Crystal record: Ca4Co6O13 (Fmm2)

The starting structure is that of Ca4Al6O13 (I-43m), with Al replaced by Co.

VASP relaxed the atoms and the lattice in PBE+U, with PBE PAW potentials (O, Ca_pv, Co), a 520 eV cutoff, Gaussian smearing of 0.05 eV, U = 3.32 eV on Co d and 4×4×4 k-points along the computed cell's own vectors. r2SCAN was run once at that geometry, with no U, from the same starting spins. The spins are collinear and spin–orbit coupling is left out, so no moment has an orbital part. An atom's moment is the part within a sphere round it, so the atoms' moments needn't add up to the cell's. In a test, such moments on V to Ni lay typically 0.2 to 0.4 μB from measured ordered moments. In a test, a search of spin orders like the one below ended with antiparallel spins for three in four known antiferromagnets, and with parallel ones for seven in eight ferromagnets.

Computing times, on virtual CPUs of a shared server
Method | k-points | Work | Runs | Total CPU time
PBE+U (VASP) | 4×4×4 | 1 cell of 23 atoms, relaxed | 29 | 47 h
r2SCAN (VASP) | 4×4×4 | 1 cell of 23 atoms, fixed geometry | 1 | 4.1 h
A total includes any relaxation, mostly from another method's geometry, and further runs for band edges, spin states, other properties or references, whose cells and meshes can differ.

A machine-learned potential finds that the relaxed structure, once disturbed, distorts and gains about 22 meV per atom or more. The PBE+U formation energy is against the pure elements, each relaxed by the same method but with no U on Co. It includes the fitted corrections of Wang et al. (2021) that the Materials Project uses: −0.687 eV for each O and −1.638 eV for each Co. In a test on known compounds, such values lay typically 0.05 eV per atom from measured enthalpies, and over 0.18 in one case of ten. It doesn't show whether the crystal is stable against other compounds.

The crystal is orthorhombic (Fmm2). Its 23-atom cell in extended XYZ format, in Å:
23
Lattice="-4.5257 4.5257 4.5236 4.5257 -4.5257 4.5236 4.5243 4.5243 -4.5236" pbc="T T T"
O 0 0 0.002
O 1.162 3.579 1.161
O -0.922 3.325 3.332
O 3.365 3.365 -0.93
O -1.168 1.168 5.455
O 5.446 1.199 -1.192
O 0.945 3.363 5.685
O 3.579 1.162 1.161
O 1.159 1.159 3.594
O 1.168 -1.168 5.455
O 3.325 -0.922 3.332
O 1.199 5.446 -1.192
O 3.363 0.945 5.685
Ca 3.16 -3.16 3.182
Ca -3.16 3.16 3.182
Ca 3.195 3.195 -3.169
Ca 1.33 1.33 1.355
Co -0.001 4.525 2.252
Co 0.024 2.257 4.551
Co 4.5 2.268 0.028
Co 2.257 0.024 4.551
Co 2.268 4.5 0.028
Co 4.525 -0.001 2.252

Spin moments in μB, in the same order of atoms:
PBE+U: 0.00 −0.02 0.33 0.00 0.00 0.33 0.02 0.02 0.00 0.00 −0.33 −0.33 −0.02 0.00 0.00 0.00 0.00 2.96 2.92 2.92 −2.92 −2.92 −2.96
r2SCAN: 0.00 −0.03 0.37 0.00 0.00 0.37 0.03 0.03 0.00 0.00 −0.37 −0.37 −0.03 0.00 0.00 0.00 0.00 2.87 2.83 2.83 −2.83 −2.83 −2.87

Net spin moment of the 23-atom cell: PBE+U gives 0.00 μB, r2SCAN gives 0.01 μB
Formation energy: PBE+U gives −1.944 eV/atom
Volume: PBE+U gives 16.11 Å³ per atom

In PBE+U the state given has antiparallel spins that cancel, and a gap at the computed k-points. Its spins started with sizes of 4 μB on Co. The crystal was first relaxed from a start with parallel spins, and two other patterns of signs were then tried at that geometry. The lower lay 138 meV per atom of Co below the first state, so it was relaxed in its turn and is the one given. The first had parallel spins, with a net moment of 24.00 μB for this cell. An order that wasn't tried may lie lower. The relaxation kept the symmetry of the atoms and their starting spins. Any distortions of under 0.02 Å were then averaged out. The crystal started in the space group I-43m and ended in Fmm2. That change may belong to this one state at 0 K, and need not be seen in a sample.